Relaxed structures: BaPbHf2O6

In BaPbHf2O6, one Pb atom in 4 was replaced by Ga, In or Sb. All runs used one cell of 40 atoms, in which the atoms and the lattice relaxed.

BaPbHf2O6 (Amm2), relaxed in HSE06:
{"group": "Amm2", "cell": {"a": 8.311, "b": 5.87, "c": 5.931}, "sites": [["Ba", "2a", 0, 0, 0.9998], ["Hf", "4c", 0.2502, 0, 0.5], ["O", "2a", 0, 0, 0.5098], ["O", "2b", 0.5, 0, 0.5372], ["O", "8f", 0.2493, 0.2415, 0.7692], ["Pb", "2b", 0.5, 0, 0.9343]]}

BaPbHf2O6 (Amm2), relaxed in PBEsol:
{"group": "Amm2", "cell": {"a": 8.275, "b": 5.846, "c": 5.905}, "sites": [["Ba", "2a", 0, 0, 0.9991], ["Hf", "4c", 0.2504, 0, 0.4995], ["O", "2a", 0, 0, 0.5106], ["O", "2b", 0.5, 0, 0.5353], ["O", "8f", 0.2486, 0.2413, 0.7686], ["Pb", "2b", 0.5, 0, 0.9396]]}

BaPbHf2O6 (Amm2), relaxed in HISS:
{"group": "Amm2", "cell": {"a": 8.286, "b": 5.853, "c": 5.911}, "sites": [["Ba", "2a", 0, 0, 0.0008], ["Hf", "4c", 0.2503, 0, 0.5001], ["O", "2a", 0, 0, 0.5091], ["O", "2b", 0.5, 0, 0.5387], ["O", "8f", 0.2497, 0.2413, 0.7689], ["Pb", "2b", 0.5, 0, 0.9336]]}

Ga substituting for Pb in BaPbHf2O6 (Amm2), 1 in 4, spin-polarized, relaxed in HSE06:
{"group": "Fmm2", "cell": {"a": 11.695, "b": 16.511, "c": 11.875}, "sites": [["Ba", "8b", 0.25, 0.25, 0.2538], ["Ba", "8c", 0, 0.2497, 0.502], ["Ga", "4a", 0, 0, 0.4218], ["Hf", "8c", 0, 0.1246, 0.7517], ["Hf", "8c", 0, 0.1269, 0.2477], ["Hf", "16e", 0.2481, 0.1227, 0.5035], ["O", "4a", 0, 0, 0.2563], ["O", "4a", 0, 0, 0.7623], ["O", "8b", 0.25, 0.25, 0.4892], ["O", "8c", 0, 0.2495, 0.2746], ["O", "8d", 0.2378, 0, 0.0353], ["O", "16e", 0.1188, 0.1089, 0.3865], ["O", "16e", 0.1228, 0.1185, 0.8853], ["O", "16e", 0.1277, 0.1356, 0.1347], ["O", "16e", 0.1303, 0.1333, 0.6379], ["Pb", "4a", 0, 0, 0.9701], ["Pb", "8d", 0.2435, 0, 0.7314]]}

Ga substituting for Pb in BaPbHf2O6 (Amm2), 1 in 4, spin-polarized, relaxed in PBEsol:
{"group": "Fmm2", "cell": {"a": 11.643, "b": 16.405, "c": 11.811}, "sites": [["Ba", "8b", 0.25, 0.25, 0.2553], ["Ba", "8c", 0, 0.2496, 0.503], ["Ga", "4a", 0, 0, 0.4223], ["Hf", "8c", 0, 0.1244, 0.7503], ["Hf", "8c", 0, 0.127, 0.2465], ["Hf", "16e", 0.2479, 0.1222, 0.5056], ["O", "4a", 0, 0, 0.2483], ["O", "4a", 0, 0, 0.7557], ["O", "8b", 0.25, 0.25, 0.4843], ["O", "8c", 0, 0.2492, 0.28], ["O", "8d", 0.2364, 0, 0.04], ["O", "16e", 0.1201, 0.1047, 0.3844], ["O", "16e", 0.1249, 0.1156, 0.8826], ["O", "16e", 0.127, 0.1391, 0.133], ["O", "16e", 0.1284, 0.1383, 0.6351], ["Pb", "4a", 0, 0, 0.973], ["Pb", "8d", 0.2466, 0, 0.7462]]}

Ga substituting for Pb in BaPbHf2O6 (Amm2), 1 in 4, spin-polarized, relaxed in r2SCAN:
{"group": "Fmm2", "cell": {"a": 11.7, "b": 16.507, "c": 11.87}, "sites": [["Ba", "8b", 0.25, 0.25, 0.2544], ["Ba", "8c", 0, 0.2493, 0.5023], ["Ga", "4a", 0, 0, 0.4223], ["Hf", "8c", 0, 0.1243, 0.7514], ["Hf", "8c", 0, 0.1269, 0.2472], ["Hf", "16e", 0.248, 0.1225, 0.5036], ["O", "4a", 0, 0, 0.256], ["O", "4a", 0, 0, 0.7621], ["O", "8b", 0.25, 0.25, 0.4898], ["O", "8c", 0, 0.2494, 0.2743], ["O", "8d", 0.2372, 0, 0.0352], ["O", "16e", 0.1191, 0.1086, 0.3861], ["O", "16e", 0.1232, 0.1187, 0.8848], ["O", "16e", 0.1275, 0.1353, 0.1344], ["O", "16e", 0.1299, 0.1333, 0.6374], ["Pb", "4a", 0, 0, 0.9723], ["Pb", "8d", 0.2442, 0, 0.7335]]}

Ga substituting for Pb in BaPbHf2O6 (Amm2), 1 in 4, spin-polarized, relaxed in HISS:
{"group": "Fmm2", "cell": {"a": 11.662, "b": 16.471, "c": 11.84}, "sites": [["Ba", "8b", 0.25, 0.25, 0.2537], ["Ba", "8c", 0, 0.2495, 0.5024], ["Ga", "4a", 0, 0, 0.4216], ["Hf", "8c", 0, 0.1246, 0.7521], ["Hf", "8c", 0, 0.1269, 0.248], ["Hf", "16e", 0.2481, 0.1228, 0.5032], ["O", "4a", 0, 0, 0.2582], ["O", "4a", 0, 0, 0.7644], ["O", "8b", 0.25, 0.25, 0.4901], ["O", "8c", 0, 0.2495, 0.2731], ["O", "8d", 0.238, 0, 0.035], ["O", "16e", 0.1184, 0.1095, 0.3866], ["O", "16e", 0.1225, 0.1191, 0.8854], ["O", "16e", 0.1278, 0.1349, 0.1347], ["O", "16e", 0.1306, 0.1323, 0.6381], ["Pb", "4a", 0, 0, 0.9703], ["Pb", "8d", 0.2432, 0, 0.729]]}

In substituting for Pb in BaPbHf2O6 (Amm2), 1 in 4, spin-polarized, relaxed in HSE06:
{"group": "Fmm2", "cell": {"a": 11.721, "b": 16.56, "c": 11.877}, "sites": [["Ba", "8b", 0.25, 0.25, 0.2532], ["Ba", "8c", 0, 0.2495, 0.5011], ["Hf", "8c", 0, 0.1251, 0.7518], ["Hf", "8c", 0, 0.1256, 0.2481], ["Hf", "16e", 0.2496, 0.1238, 0.5028], ["In", "4a", 0, 0, 0.4436], ["O", "4a", 0, 0, 0.2557], ["O", "4a", 0, 0, 0.765], ["O", "8b", 0.25, 0.25, 0.4933], ["O", "8c", 0, 0.2498, 0.2695], ["O", "8d", 0.2414, 0, 0.0305], ["O", "16e", 0.1196, 0.1147, 0.3868], ["O", "16e", 0.1217, 0.1205, 0.8858], ["O", "16e", 0.1281, 0.1339, 0.1348], ["O", "16e", 0.1307, 0.1305, 0.638], ["Pb", "4a", 0, 0, 0.9695], ["Pb", "8d", 0.2428, 0, 0.726]]}

In substituting for Pb in BaPbHf2O6 (Amm2), 1 in 4, spin-polarized, relaxed in PBEsol:
{"group": "Fmm2", "cell": {"a": 11.672, "b": 16.456, "c": 11.809}, "sites": [["Ba", "8b", 0.25, 0.25, 0.2547], ["Ba", "8c", 0, 0.2494, 0.502], ["Hf", "8c", 0, 0.125, 0.7507], ["Hf", "8c", 0, 0.1256, 0.2472], ["Hf", "16e", 0.2495, 0.1233, 0.5044], ["In", "4a", 0, 0, 0.4462], ["O", "4a", 0, 0, 0.2469], ["O", "4a", 0, 0, 0.7574], ["O", "8b", 0.25, 0.25, 0.4869], ["O", "8c", 0, 0.2495, 0.2763], ["O", "8d", 0.2403, 0, 0.0362], ["O", "16e", 0.121, 0.1108, 0.3845], ["O", "16e", 0.1232, 0.1169, 0.8837], ["O", "16e", 0.1274, 0.1379, 0.1332], ["O", "16e", 0.1293, 0.1355, 0.6357], ["Pb", "4a", 0, 0, 0.9721], ["Pb", "8d", 0.2446, 0, 0.7383]]}

In substituting for Pb in BaPbHf2O6 (Amm2), 1 in 4, spin-polarized, relaxed in r2SCAN:
{"group": "Fmm2", "cell": {"a": 11.726, "b": 16.557, "c": 11.872}, "sites": [["Ba", "8b", 0.25, 0.25, 0.2538], ["Ba", "8c", 0, 0.2493, 0.5016], ["Hf", "8c", 0, 0.1248, 0.7515], ["Hf", "8c", 0, 0.1255, 0.2478], ["Hf", "16e", 0.2496, 0.1236, 0.5028], ["In", "4a", 0, 0, 0.4448], ["O", "4a", 0, 0, 0.255], ["O", "4a", 0, 0, 0.7646], ["O", "8b", 0.25, 0.25, 0.4934], ["O", "8c", 0, 0.2497, 0.2694], ["O", "8d", 0.241, 0, 0.0304], ["O", "16e", 0.1199, 0.1144, 0.3863], ["O", "16e", 0.1221, 0.1204, 0.8853], ["O", "16e", 0.1279, 0.1336, 0.1345], ["O", "16e", 0.1304, 0.1307, 0.6375], ["Pb", "4a", 0, 0, 0.9713], ["Pb", "8d", 0.2437, 0, 0.7281]]}

In substituting for Pb in BaPbHf2O6 (Amm2), 1 in 4, spin-polarized, relaxed in HISS:
{"group": "Fmm2", "cell": {"a": 11.685, "b": 16.512, "c": 11.839}, "sites": [["Ba", "8b", 0.25, 0.25, 0.2534], ["Ba", "8c", 0, 0.2495, 0.5016], ["Hf", "8c", 0, 0.125, 0.7519], ["Hf", "8c", 0, 0.1256, 0.2484], ["Hf", "16e", 0.2496, 0.1238, 0.5028], ["In", "4a", 0, 0, 0.4429], ["O", "4a", 0, 0, 0.2566], ["O", "4a", 0, 0, 0.7661], ["O", "8b", 0.25, 0.25, 0.4932], ["O", "8c", 0, 0.2498, 0.2689], ["O", "8d", 0.2414, 0, 0.0309], ["O", "16e", 0.1193, 0.1146, 0.3868], ["O", "16e", 0.1216, 0.1205, 0.8857], ["O", "16e", 0.1282, 0.1336, 0.1347], ["O", "16e", 0.1309, 0.13, 0.638], ["Pb", "4a", 0, 0, 0.9689], ["Pb", "8d", 0.2431, 0, 0.725]]}

Sb substituting for Pb in BaPbHf2O6 (Amm2), 1 in 4, spin-polarized, relaxed in HSE06:
{"group": "Fmm2", "cell": {"a": 11.736, "b": 16.638, "c": 11.871}, "sites": [["Ba", "8b", 0.25, 0.25, 0.2511], ["Ba", "8c", 0, 0.2493, 0.001], ["Hf", "8c", 0, 0.1237, 0.7528], ["Hf", "8c", 0, 0.1288, 0.2493], ["Hf", "16e", 0.25, 0.1241, 0.5012], ["O", "4a", 0, 0, 0.2796], ["O", "4a", 0, 0, 0.7759], ["O", "8b", 0.25, 0.25, 0.0095], ["O", "8c", 0, 0.2485, 0.7525], ["O", "8d", 0.2299, 0, 0.0209], ["O", "16e", 0.119, 0.1276, 0.3863], ["O", "16e", 0.1215, 0.1285, 0.8852], ["O", "16e", 0.1275, 0.128, 0.1353], ["O", "16e", 0.1312, 0.1207, 0.6378], ["Pb", "4a", 0, 0, 0.976], ["Pb", "8d", 0.2421, 0, 0.7172], ["Sb", "4a", 0, 0, 0.4502]]}

Sb substituting for Pb in BaPbHf2O6 (Amm2), 1 in 4, spin-polarized, relaxed in PBEsol:
{"group": "Fmm2", "cell": {"a": 11.689, "b": 16.552, "c": 11.822}, "sites": [["Ba", "8b", 0.25, 0.25, 0.2507], ["Ba", "8c", 0, 0.2493, 0.0009], ["Hf", "8c", 0, 0.1236, 0.7526], ["Hf", "8c", 0, 0.1284, 0.2489], ["Hf", "16e", 0.2498, 0.124, 0.501], ["O", "4a", 0, 0, 0.2784], ["O", "4a", 0, 0, 0.7764], ["O", "8b", 0.25, 0.25, 0.0106], ["O", "8c", 0, 0.2486, 0.7521], ["O", "8d", 0.2279, 0, 0.0193], ["O", "16e", 0.1188, 0.1276, 0.3861], ["O", "16e", 0.1217, 0.1297, 0.8847], ["O", "16e", 0.128, 0.1279, 0.1352], ["O", "16e", 0.1311, 0.1207, 0.6373], ["Pb", "4a", 0, 0, 0.979], ["Pb", "8d", 0.2433, 0, 0.7201], ["Sb", "4a", 0, 0, 0.4524]]}

Sb substituting for Pb in BaPbHf2O6 (Amm2), 1 in 4, spin-polarized, relaxed in r2SCAN:
{"group": "Fmm2", "cell": {"a": 11.742, "b": 16.634, "c": 11.866}, "sites": [["Ba", "8b", 0.25, 0.25, 0.2518], ["Ba", "8c", 0, 0.2496, 0.0018], ["Hf", "8c", 0, 0.1235, 0.7527], ["Hf", "8c", 0, 0.1286, 0.2491], ["Hf", "16e", 0.2499, 0.1239, 0.5011], ["O", "4a", 0, 0, 0.2795], ["O", "4a", 0, 0, 0.7756], ["O", "8b", 0.25, 0.25, 0.0097], ["O", "8c", 0, 0.2486, 0.7523], ["O", "8d", 0.2297, 0, 0.0202], ["O", "16e", 0.1195, 0.1277, 0.3857], ["O", "16e", 0.1218, 0.1285, 0.8848], ["O", "16e", 0.1273, 0.1275, 0.135], ["O", "16e", 0.131, 0.1208, 0.6374], ["Pb", "4a", 0, 0, 0.9778], ["Pb", "8d", 0.2426, 0, 0.7188], ["Sb", "4a", 0, 0, 0.4514]]}

Sb substituting for Pb in BaPbHf2O6 (Amm2), 1 in 4, spin-polarized, relaxed in HISS:
{"group": "Fmm2", "cell": {"a": 11.704, "b": 16.589, "c": 11.829}, "sites": [["Ba", "8b", 0.25, 0.25, 0.2516], ["Ba", "8c", 0, 0.2493, 0.0015], ["Hf", "8c", 0, 0.1236, 0.7528], ["Hf", "8c", 0, 0.1287, 0.2495], ["Hf", "16e", 0.25, 0.1241, 0.0013], ["O", "4a", 0, 0, 0.2809], ["O", "4a", 0, 0, 0.7768], ["O", "8b", 0.25, 0.25, 0.0095], ["O", "8c", 0, 0.2484, 0.7518], ["O", "8d", 0.2295, 0, 0.0216], ["O", "16e", 0.119, 0.1276, 0.386], ["O", "16e", 0.1214, 0.1284, 0.885], ["O", "16e", 0.1275, 0.1278, 0.1351], ["O", "16e", 0.1314, 0.1201, 0.6376], ["Pb", "4a", 0, 0, 0.9756], ["Pb", "8d", 0.2424, 0, 0.7166], ["Sb", "4a", 0, 0, 0.4505]]}
